Orthorhombic Gd4PdHg2Ga from first principles

Gd4PdHg2Ga was derived from Gd4AuHg2Ga (Pmmm; itself made from Gd2AgZn by substitution) by replacing Au by Pd.

The geometry is from PBEsol (420 eV cutoff) under symmetry constraints. Values from the hybrid HSE06 and the machine-learned potential PET-OMat-S follow a separate relaxation.

Computing times, on virtual CPUs of a shared AMD EPYC server
Method | k-points | One run
PBEsol | 10×5×5 | 2.6 min on 1 CPU
HSE06 | 8×4×4 | 2.1 min on 12 CPUs
PET-OMat-S | n/a | under 1 s on 1 CPU
One run is the wall time to compute the 8-atom cell from scratch, at fixed geometry with those k-points, plus any analysis of its bands, orbitals and charges, which differs between methods.

PBEsol: Without U the 4f levels lie too near the Fermi level. HSE06: An open 4f shell can settle in one of several states, which need not be the lowest. HSE06 tends to make a metal's bands too wide and its moments too large, so a GGA is often nearer to measurement. Bulk Gd4PdHg2Ga was computed with parallel spins. At its relaxed geometry under PBEsol, the lower of two antiparallel starts ends within 15 meV per magnetic atom, so the true order is left open.

data_Gd4PdHg2Ga
_symmetry_space_group_name_H-M 'Pmmm'
_symmetry_Int_Tables_number 47
_cell_length_a 3.605
_cell_length_b 7.143
_cell_length_c 7.3
_cell_angle_alpha 90
_cell_angle_beta 90
_cell_angle_gamma 90
loop_
_atom_site_label
_atom_site_fract_x
_atom_site_fract_y
_atom_site_fract_z
Ga1 0.5 0 0.5
Gd1 0 0.2541 0.2655
Pd1 0.5 0.5 0.5
Hg1 0.5 0.5 0
Hg2 0.5 0 0

Property | Method and value
Formation energy (eV/atom) | PBEsol gives −0.647, HSE06 gives −0.626, PET-OMat-S gives −0.613
Spin moment per atom (μB) | PBEsol gives 3.58, HSE06 gives 3.68
Volume per atom (Å³) | PBEsol gives 23.50, HSE06 gives 24.78, PET-OMat-S gives 24.80
Bulk modulus (GPa) | PBEsol gives 72, PET-OMat-S gives 63

It has no band gap in PBEsol, and the states at the Fermi level are mainly Gd d and Gd f. It has none in HSE06 either.

At 0 K, PBEsol finds no imaginary vibration at the zone centre, though PET-OMat-S finds a vibration that is very soft or unstable.